Computed properties of Rb4AuI3 (Cmmm)

Rb4AuI3 was derived from Rb4AuBr3 (Cmmm) by replacing Br by I.

We optimised the atoms and lattice with plane-wave r2SCAN in our DFT code, keeping the symmetry. We then ran TASK (VASP) on the result. For comparison we relaxed it with PBEsol (our DFT code) and the machine-learned potential MACE-MPA-0.

Computing times, on virtual CPUs of a shared AMD EPYC server
Method | k-points | One run
r2SCAN (our DFT code) | 3×3×5 | 53 s on 1 CPU
PBEsol (our DFT code) | 3×3×5 | 30 s on 1 CPU
TPSS (Quantum ESPRESSO) | 3×3×5 | not given
TASK (VASP) | 3×3×5 | not given
r2SCAN0 (VASP) | 2×2×3 | not given
HSE06 (our DFT code) | 2×2×3 | 61 s on 1 CPU
MACE-MPA-0 | n/a | under 1 s on 1 CPU
One run is the wall time to compute the 8-atom cell from scratch, at fixed geometry with those k-points, plus any analysis of its bands, orbitals and charges, which differs between methods.

Spin-orbit coupling is left out of the properties listed below, though the crystal holds I. The formation energy's elemental references include the I2 molecule. TASK is a meta-GGA for band gaps, whose exchange depends strongly on the kinetic energy density, with LDA correlation.

Band gap (eV): r2SCAN gives 3.64, PBEsol gives 3.34, TASK gives 5.44
Formation energy (eV/atom): r2SCAN gives −1.444, PBEsol gives −1.240, MACE-MPA-0 gives −1.298
Volume per atom (Å³): r2SCAN gives 48.72, PBEsol gives 46.71, MACE-MPA-0 gives 49.25
Bulk modulus (GPa): PBEsol gives 11, MACE-MPA-0 gives 9
Harmonic-mean electron mass (m_e): r2SCAN gives 0.787, PBEsol gives 0.806, TASK gives 0.976
Long-wavelength refractive index: r2SCAN gives 1.68, PBEsol gives 1.75

In r2SCAN the gap is direct.

At 0 K, r2SCAN finds a vibration that is very soft or unstable.

The crystal is orthorhombic (Cmmm). Its primitive cell in JSON:
{"lattice_angstrom": [[5.1662, -7.3041, 0.0], [5.1662, 7.3041, 0.0], [0.0, 0.0, 5.1644]], "species": ["I", "I", "I", "Rb", "Rb", "Rb", "Rb", "Au"], "fractional": [[0.0, 0.0, 0.5], [0.0, 0.5, 0.0], [0.5, 0.0, 0.0], [0.2585, 0.2585, 0.0], [0.7415, 0.7415, 0.0], [0.7454, 0.2546, 0.5], [0.2546, 0.7454, 0.5], [0.5, 0.5, 0.5]]}